Relaxed structures: InS

Sheets with different numbers of (0001) layers were taken from layered InS, stacked as in the bulk. Each sheet stands free in vacuum, and its atoms and in-plane lattice relaxed.

A sheet of InS (P63/mmc), 1 layer, relaxed in r2SCAN+D3(BJ) (VASP):
4
Lattice="3.8625 0 0 -1.9312 3.345 0 0 0 18.1845" pbc="T T F"
S 0 2.23 6.519
In 1.931 1.115 7.696
In 1.931 1.115 10.489
S 0 2.23 11.666

A sheet of InS (P63/mmc), 1 layer, relaxed in rev-vdW-DF2 (VASP):
4
Lattice="3.8804 0 0 -1.9402 3.3605 0 0 0 18.1845" pbc="T T F"
S 0 2.24 6.492
In 1.94 1.12 7.69
In 1.94 1.12 10.494
S 0 2.24 11.692

A sheet of InS (P63/mmc), 2 layers, relaxed in r2SCAN+D3(BJ) (VASP):
8
Lattice="3.8654 0 0 -1.9327 3.3475 0 0 0 26.3393" pbc="T T F"
S 0 2.232 6.504
In 1.933 1.116 7.679
In 1.933 1.116 10.471
S 0 2.232 11.641
S 1.933 1.116 14.698
In 0 2.232 15.868
In 0 2.232 18.66
S 1.933 1.116 19.835

A sheet of InS (P63/mmc), 2 layers, relaxed in rev-vdW-DF2 (VASP):
8
Lattice="3.8871 0 0 -1.9435 3.3663 0 0 0 26.3393" pbc="T T F"
S 0 2.244 6.496
In 1.944 1.122 7.69
In 1.944 1.122 10.495
S 0 2.244 11.688
S 1.944 1.122 14.652
In 0 2.244 15.845
In 0 2.244 18.649
S 1.944 1.122 19.844

A sheet of InS (P63/mmc), 3 layers, relaxed in r2SCAN+D3(BJ) (VASP):
12
Lattice="3.8668 0 0 -1.9334 3.3487 0 0 0 34.4941" pbc="T T F"
S 0 2.232 6.492
In 1.933 1.116 7.666
In 1.933 1.116 10.458
S 0 2.232 11.627
S 1.933 1.116 14.683
In 0 2.232 15.852
In 0 2.232 18.643
S 1.933 1.116 19.811
S 0 2.232 22.867
In 1.933 1.116 24.036
In 1.933 1.116 26.828
S 0 2.232 28.002

A sheet of InS (P63/mmc), 3 layers, relaxed in rev-vdW-DF2 (VASP):
12
Lattice="3.8887 0 0 -1.9443 3.3677 0 0 0 34.4941" pbc="T T F"
S 0 2.245 6.496
In 1.944 1.123 7.689
In 1.944 1.123 10.495
S 0 2.245 11.687
S 1.944 1.123 14.653
In 0 2.245 15.844
In 0 2.245 18.65
S 1.944 1.123 19.841
S 0 2.245 22.807
In 1.944 1.123 23.999
In 1.944 1.123 26.805
S 0 2.245 27.998
